HfZrS2TeSe (Pm)

This crystal was built from HfZrS2Se2 (Pm; itself made from HfS2 by substitution) by making a 1 + 1 superlattice of Se and Te (100) planes (on the ordered crystal's own axes).

GPAW relaxed the cell in PBE+D3(BJ), with GPAW's PBE PAW data sets, plane waves to 550 eV, Gaussian smearing of 0.1 eV, D3(BJ) dispersion. That geometry also served for r2SCAN (VASP).

Computing times, on virtual CPUs of a shared server
Method | k-points | One run
PBE+D3(BJ) (GPAW) | 10×6×6 | 4.7 min on 4 CPUs
r2SCAN (VASP) | 10×6×6 | not given
One run is the wall time to compute the 6-atom cell from scratch, at fixed geometry with those k-points, plus any analysis of its bands, orbitals and charges, which differs between methods.

The density of states is a broadened average over interpolated bands, and can be 20% or more from the value at the Fermi level itself. The formation energy's elemental references include the S8 molecule.

Monoclinic, Pm (No. 6), with a = 6.226 Å, b = 3.710 Å, c = 6.416 Å, β = 91.6°
S 1b (0.762, 1/2, 0.156), 1a (0.224, 0, 0.339)
Te 1b (0.293, 1/2, 0.841)
Se 1a (0.740, 0, 0.663)
Zr 1b (0.994, 1/2, 0.491)
Hf 1a (0.987, 0, 0.010)

Property | PBE+D3(BJ) | r2SCAN
Formation energy (eV/atom) | −1.382 | n/a
Volume per atom (Å³) | 24.69 | n/a
Density of states within 0.4 eV of E_F (states/eV per atom) | 0.15 | 0.10

It has no band gap in PBE+D3(BJ), and the states at the Fermi level are mainly Zr d, Te p and Hf d.